Relaxed structures: FeCo3Si4

One point defect at a time was put into FeCo3Si4: Co-on-Si antisite (next to 5 Co, 2 Fe and 6 Si); Fe vacancy; Si-on-Fe antisite. The perfect cell has 32 atoms. Its lattice was held, and the atoms relaxed.

A neutral Co-on-Si antisite (next to 5 Co, 2 Fe and 6 Si) in FeCo3Si4 (R3), 32-atom cell, spin-polarized, relaxed in r2SCAN:
32
Lattice="0 0 -7.6003 0 7.1892 2.5334 6.226 -3.5946 2.5334" pbc="T T T"
Si 1.511 0.21 -5.752
Si 3.115 -1.796 -4.797
Co 4.696 -0.107 -3.982
Co 0.677 1.402 -3.958
Co 1.613 5.262 -3.989
Si 5.25 -2.44 -3.198
Si 2.545 0.325 -3.243
Si 4.69 2.029 -3.184
Si 2.122 3.017 -3.245
Fe 3.124 -1.798 -2.54
Fe 0.001 3.588 -2.52
Si 0.009 0 -2.272
Si 6.198 0.074 -2.234
Co 3.942 0.474 -1.463
Co 3.706 3.228 -1.497
Co 1.57 1.691 -1.422
Co 0.945 5.884 -1.411
Si 4.665 -1.558 -0.696
Si 2.131 -0.576 -0.691
Co 5.58 2.165 -0.658
Si 1.567 3.822 -0.661
Fe 0.016 0.019 -0.027
Si 3.206 1.802 0.242
Co 3.8 -0.417 1.103
Co 0.859 2.321 1.134
Co 0.675 4.994 1.094
Co 4.645 3.511 1.178
Si 5.243 1.269 1.787
Si 5.665 -1.46 1.866
Si 2.53 3.919 1.855
Fe 3.105 1.775 2.511
Co 3.987 4.101 3.638

A neutral Co-on-Si antisite (next to 5 Co, 2 Fe and 6 Si) in FeCo3Si4 (R3), 32-atom cell, spin-polarized, relaxed in PBEsol:
32
Lattice="0 0 -7.5969 0 7.1817 2.5323 6.2196 -3.5909 2.5323" pbc="T T T"
Si 1.505 0.206 -5.746
Fe 3.101 1.773 -5.072
Si 3.118 -1.788 -4.799
Co 4.694 -0.116 -3.984
Co 0.657 1.399 -3.953
Co 1.594 5.228 -3.974
Si 5.243 -2.425 -3.215
Si 2.549 0.33 -3.234
Si 4.674 2.031 -3.173
Si 2.134 3.003 -3.237
Fe 3.12 -1.792 -2.524
Fe 0.016 3.59 -2.52
Si 6.2 0.06 -2.247
Co 3.677 3.246 -1.48
Co 3.97 0.505 -1.446
Co 1.564 1.663 -1.424
Co 0.932 5.902 -1.42
Si 4.662 -1.558 -0.692
Si 2.136 -0.577 -0.683
Co 5.598 2.161 -0.69
Si 1.553 3.822 -0.667
Fe 0.009 0.006 -0.003
Si 3.168 1.803 0.248
Si 0.005 7.176 0.271
Co 3.778 -0.405 1.095
Co 0.876 2.324 1.128
Co 4.66 3.478 1.135
Co 0.667 5 1.089
Si 5.238 1.25 1.795
Si 5.658 -1.455 1.859
Si 2.533 3.916 1.855
Co 4.004 4.106 3.626

A neutral Fe vacancy in FeCo3Si4 (R3), 32-atom cell, spin-polarized, relaxed in r2SCAN:
{"group": "R3", "cell": {"a": 12.452, "c": 7.6}, "sites": [["Co", "9b", 0.0102, 0.1279, 0.5198], ["Co", "9b", 0.0134, 0.6309, 0.5243], ["Co", "9b", 0.0371, 0.2111, 0.8554], ["Co", "9b", 0.1813, 0.4675, 0.855], ["Fe", "9b", 0.0004, 0.4974, 0.0005], ["Si", "3a", 0, 0, 0.2792], ["Si", "9b", 0.0505, 0.8572, 0.0944], ["Si", "9b", 0.0526, 0.3533, 0.0896], ["Si", "9b", 0.1372, 0.1142, 0.7579], ["Si", "9b", 0.1428, 0.6979, 0.0908], ["Si", "9b", 0.1679, 0.8319, 0.6325]]}

A neutral Fe vacancy in FeCo3Si4 (R3), 32-atom cell, spin-polarized, relaxed in PBEsol:
{"group": "R3", "cell": {"a": 12.439, "c": 7.597}, "sites": [["Co", "9b", 0.048, 0.2001, 0.8116], ["Co", "9b", 0.0496, 0.7036, 0.8091], ["Co", "9b", 0.1298, 0.0122, 0.4798], ["Co", "9b", 0.1586, 0.455, 0.8107], ["Fe", "9b", 0.1655, 0.3335, 0.3335], ["Si", "3a", 0, 0, 0.716], ["Si", "9b", 0.0017, 0.5006, 0.7012], ["Si", "9b", 0.021, 0.3868, 0.2436], ["Si", "9b", 0.0227, 0.8861, 0.2451], ["Si", "9b", 0.0309, 0.8101, 0.5741], ["Si", "9b", 0.1915, 0.7172, 0.5729]]}

A neutral Si-on-Fe antisite in FeCo3Si4 (R3), 32-atom cell, spin-polarized, relaxed in r2SCAN:
{"group": "R3", "cell": {"a": 12.452, "c": 7.6}, "sites": [["Co", "9b", 0.0158, 0.1343, 0.5237], ["Co", "9b", 0.0174, 0.6331, 0.5265], ["Co", "9b", 0.0352, 0.2033, 0.8623], ["Co", "9b", 0.1885, 0.4715, 0.8511], ["Fe", "9b", 0.0009, 0.4966, 0.9974], ["Si", "3a", 0, 0, 0.3097], ["Si", "3a", 0, 0, 0.9917], ["Si", "9b", 0.0507, 0.3519, 0.0905], ["Si", "9b", 0.0569, 0.8471, 0.1003], ["Si", "9b", 0.144, 0.1221, 0.7395], ["Si", "9b", 0.1455, 0.6969, 0.0884], ["Si", "9b", 0.1665, 0.3343, 0.6329]]}

A neutral Si-on-Fe antisite in FeCo3Si4 (R3), 32-atom cell, spin-polarized, relaxed in PBEsol:
{"group": "R3", "cell": {"a": 12.439, "c": 7.597}, "sites": [["Co", "9b", 0.0502, 0.1951, 0.8153], ["Co", "9b", 0.0512, 0.7002, 0.8067], ["Co", "9b", 0.1343, 0.0158, 0.4762], ["Co", "9b", 0.1649, 0.4629, 0.8046], ["Fe", "9b", 0.1633, 0.3343, 0.3361], ["Si", "3a", 0, 0, 0.0083], ["Si", "3a", 0, 0, 0.6899], ["Si", "9b", 0.0013, 0.4999, 0.7003], ["Si", "9b", 0.0188, 0.3843, 0.2432], ["Si", "9b", 0.0221, 0.8782, 0.2604], ["Si", "9b", 0.0301, 0.8119, 0.5782], ["Si", "9b", 0.1803, 0.7235, 0.5666]]}
